Relaxed structures: ZrGe2SiO8

In ZrGe2SiO8, one Zr atom in 4 was replaced by Ga or Bi. All runs used one cell of 48 atoms, in which the atoms and the lattice relaxed.

Bi substituting for Zr in ZrGe2SiO8 (C2/m), 1 in 4, spin-polarized, relaxed in LDA:
{"group": "C2/m", "cell": {"a": 8.934, "b": 11.884, "c": 8.693, "beta": 92.13}, "sites": [["Bi", "2b", 0, 0.5, 0], ["Ge", "8j", 0.2481, 0.125, 0.7486], ["Ge", "8j", 0.2481, 0.1258, 0.2525], ["O", "4i", 0.1353, 0, 0.3435], ["O", "4i", 0.1371, 0.5, 0.3399], ["O", "4i", 0.1742, 0, 0.8516], ["O", "4i", 0.1866, 0.5, 0.8508], ["O", "8j", 0.0976, 0.1413, 0.0972], ["O", "8j", 0.0985, 0.1086, 0.5957], ["O", "8j", 0.0989, 0.392, 0.5959], ["O", "8j", 0.1043, 0.352, 0.0972], ["O", "8j", 0.1357, 0.2501, 0.8377], ["O", "8j", 0.1754, 0.2502, 0.3543], ["Si", "2c", 0, 0, 0.5], ["Si", "2d", 0, 0.5, 0.5], ["Si", "4g", 0, 0.2478, 0], ["Zr", "2a", 0, 0, 0], ["Zr", "4h", 0, 0.2505, 0.5]]}
